Pt2NiTe3 (C2/m)

The starting structure is that of PtTe (R-3m), with 1/3 of the Pt replaced by Ni in one ordered arrangement.

PBEsol: plane-wave DFT (Quantum ESPRESSO), gave the structure
MACE-MPA-0: machine-learned potential, relaxed for itself

Computing times, on virtual CPUs of a shared server
Method | k-points | One run
PBEsol (Quantum ESPRESSO) | 9×5×9 | 5.7 min on 16 CPUs
MACE-MPA-0 | n/a | under 1 s on 1 CPU
One run is the wall time to compute the 12-atom cell from scratch, at fixed geometry with those k-points, plus any analysis of its bands, orbitals and charges, which differs between methods.

The density of states is a broadened average over interpolated bands, and can be 20% or more from the value at the Fermi level itself. The properties listed below are for a state with no moment on Ni.

The crystal is monoclinic (C2/m). Its primitive cell in extended XYZ format, in Å:
12
Lattice="0 3.9348 0 -2.1211 0 7.596 8.583 -1.9674 0.1962" pbc="T T T"
Ni -0.116 0 5.907
Ni 6.578 1.967 1.885
Te 3.805 0 2.676
Te 2.657 1.967 5.116
Te -0.337 1.967 7.417
Te 0.344 0 2.538
Te 6.118 1.967 5.254
Te 6.799 0 0.376
Pt 6.274 0 3.514
Pt 2.325 0 6.797
Pt 4.137 1.967 0.995
Pt 0.188 1.967 4.278

Property | PBEsol | MACE-MPA-0
Formation energy (eV/atom) | −0.210 | −0.299
Volume per atom (Å³) | 21.51 | 22.96
Bulk modulus (GPa) | n/a | 48
Density of states within 0.4 eV of E_F (states/eV per atom) | 0.50 | n/a

It has no band gap in PBEsol, and the states at the Fermi level are mainly Te p and Pt d. In VASP, PBEsol gives a formation energy of −0.271 eV/atom.

At 0 K, MACE-MPA-0 finds no imaginary vibration in a supercell of 24 atoms.